Relaxed structures: In2GaAs3

The amount of Te in In2GaAs3 was varied, by putting it in place of one As atom (site 3 of 6) in cells of 36 and 12 atoms. In each cell the atoms and the lattice relaxed.

Te substituting for As (site 3 of 6) in In2GaAs3 (P3m1), 5.56% Te, relaxed in PBE (GPAW):
{"group": "P31m", "cell": {"a": 7.481, "c": 20.955}, "sites": [["As", "1a", 0, 0, 0.038], ["As", "2b", "1/3", "2/3", 0.0379], ["As", "2b", "1/3", "2/3", 0.5406], ["As", "3c", 0, 0.333, 0.2094], ["As", "3c", 0, 0.3381, 0.7135], ["As", "3c", 0, 0.6666, 0.3623], ["As", "3c", 0, 0.668, 0.8846], ["Ga", "3c", 0, 0.3345, 0.3282], ["Ga", "3c", 0, 0.6669, 0.0046], ["In", "1a", 0, 0, 0.1654], ["In", "1a", 0, 0, 0.6804], ["In", "2b", "1/3", "2/3", 0.1655], ["In", "2b", "1/3", "2/3", 0.6696], ["In", "3c", 0, 0.3352, 0.842], ["In", "3c", 0, 0.6412, 0.4884], ["Te", "1a", 0, 0, 0.5402]]}

Te substituting for As (site 3 of 6) in In2GaAs3 (P3m1), 16.7% Te, relaxed in PBE (GPAW):
12
Lattice="4.3349 0 0 -2.1674 3.7541 0 0 0 21.7211" pbc="T T T"
As 0 0 2.405
In 0 2.503 3.295
As 0 2.503 6.017
In 2.167 1.251 6.855
Te 2.167 1.251 9.864
In 0 0 11.356
As 0 0 14.042
Ga 0 2.503 14.792
As 0 2.503 17.284
In 2.167 1.251 18.21
As 2.167 1.251 20.893
Ga 0 0 21.604
